Mn2CO (P-6m2)

Mn2CO was modelled from Cr2CO (P-6m2; itself made from MoN by substitution) by replacing Cr by Mn.

How was it computed?
The geometry is from PBE (GPAW, 800 eV cutoff) under symmetry constraints. Values from PBEsol+U (VASP; U = 3 eV on Ti d, U = 3.1 eV on V d, U = 3.5 eV on Cr d, U = 4.5 eV on Mn d, U = 4 eV on Co d) and the machine-learned potential SevenNet-0 follow a separate relaxation.

Computing times, on virtual CPUs of a shared server
Method | k-points | One run
PBE (GPAW) | 17×17×8 | 2.6 min on 4 CPUs
PBEsol+U (VASP) | 17×17×8 | not given
MS2 (VASP) | 17×17×8 | not given
One run is the wall time to compute the 4-atom cell from scratch, at fixed geometry with those k-points, plus any analysis of its bands, orbitals and charges, which differs between methods.

The density of states is a broadened average over interpolated bands, and can be 20% or more from the value at the Fermi level itself. The orbitals' densities at the program's own Fermi level add up to more than the PBE density of states. Two such values in three are over 10% too low, and some by half. The formation energy's elemental references include diamond-cubic C and antiferromagnetic fcc Mn. Bulk Mn2CO was computed with parallel spins. At its relaxed geometry under PBE, the lower of two antiparallel starts ends about 135 meV per magnetic atom higher, and no other order was tried.

Where are the atoms?
data_Mn2CO
_symmetry_space_group_name_H-M 'P-6m2'
_symmetry_Int_Tables_number 187
_cell_length_a 2.901
_cell_length_b 2.901
_cell_length_c 5.189
_cell_angle_alpha 90
_cell_angle_beta 90
_cell_angle_gamma 120
loop_
_atom_site_label
_atom_site_fract_x
_atom_site_fract_y
_atom_site_fract_z
C1 0.6667 0.3333 0
O1 0.3333 0.6667 0.5
Mn1 0 0 0.2314

What is known of its stability?
At 0 K, SevenNet-0 finds it unstable, with imaginary vibration at the zone centre (down to 45i cm⁻¹).

What does the calculation predict?
Property | Method and value
Formation energy (eV/atom) | PBE gives −0.469
Spin moment per atom (μB) | PBE gives 1.51, PBEsol+U gives 2.00
Volume per atom (Å³) | PBE gives 9.46, SevenNet-0 gives 10.37
Density of states at E_F (states/eV per atom) | PBE gives 0.24, PBEsol+U gives 0.13

It has no band gap in PBE, and the states at the Fermi level are mainly Mn d. In VASP, PBE gives a formation energy of −0.539 eV/atom. Local-orbital PBE in the program SIESTA disagrees on the formation energy, giving −0.597 eV/atom.